Relaxed structures: BeSnCTe

In BeSnCTe, every Sn atom was replaced by Ti, Ge or Pb. Each began in the structure of BeSnCTe, and the atoms and the lattice relaxed within its symmetry.

BeSnCTe (I212121), relaxed in PBEsol (GPAW):
{"group": "I2_12_12_1", "cell": {"a": 5.1, "b": 5.175, "c": 11.505}, "sites": [["Be", "4c", 0, 0.25, 0.8182], ["C", "4a", 0.2085, 0.5, 0.75], ["Sn", "4c", 0, 0.25, 0.3378], ["Te", "4b", 0.25, 0.0573, 0]]}

BeTiCTe (I212121), unstable to distortion according to a learned potential, relaxed in PBEsol (GPAW) (doubtful: it relaxed to a cell whose proportions differ from the given one's by over 8%):
{"group": "I2_12_12_1", "cell": {"a": 4.805, "b": 4.844, "c": 11.911}, "sites": [["Be", "4c", 0, 0.25, 0.7787], ["C", "4a", 0.2449, 0.5, 0.75], ["Te", "4b", 0.25, 0.022, 0], ["Ti", "4c", 0, 0.25, 0.331]]}

BeGeCTe (I212121), relaxed in r2SCAN (VASP):
{"group": "I2_12_12_1", "cell": {"a": 4.955, "b": 5.011, "c": 10.863}, "sites": [["Be", "4c", 0, 0.25, 0.9266], ["C", "4b", 0.25, 0.4903, 0], ["Ge", "4c", 0, 0.25, 0.4152], ["Te", "4a", 0.2193, 0, 0.75]]}

BePbCTe (I212121), unstable to distortion according to a learned potential, relaxed in PBEsol (GPAW):
{"group": "I2_12_12_1", "cell": {"a": 4.498, "b": 5.238, "c": 15.479}, "sites": [["Be", "4c", 0, 0.25, 0.9768], ["C", "4b", 0.25, 0.4772, 0], ["Pb", "4c", 0, 0.25, 0.4078], ["Te", "4a", 0.13, 0, 0.75]]}

BeGeCTe (I212121), held on the lattice of BeSnCTe, relaxed in r2SCAN (VASP):
{"group": "I2_12_12_1", "cell": {"a": 5.162, "b": 5.219, "c": 11.539}, "sites": [["Be", "4c", 0, 0.25, 0.8212], ["C", "4a", 0.2412, 0.5, 0.75], ["Ge", "4c", 0, 0.25, 0.3355], ["Te", "4b", 0.25, 0.024, 0]]}

BeGeCTe (I212121), held on the lattice of BeSnCTe, relaxed in PBEsol (GPAW):
{"group": "I2_12_12_1", "cell": {"a": 5.099, "b": 5.175, "c": 11.506}, "sites": [["Be", "4c", 0, 0.25, 0.8191], ["C", "4a", 0.2406, 0.5, 0.75], ["Ge", "4c", 0, 0.25, 0.3343], ["Te", "4b", 0.25, 0.0281, 0]]}
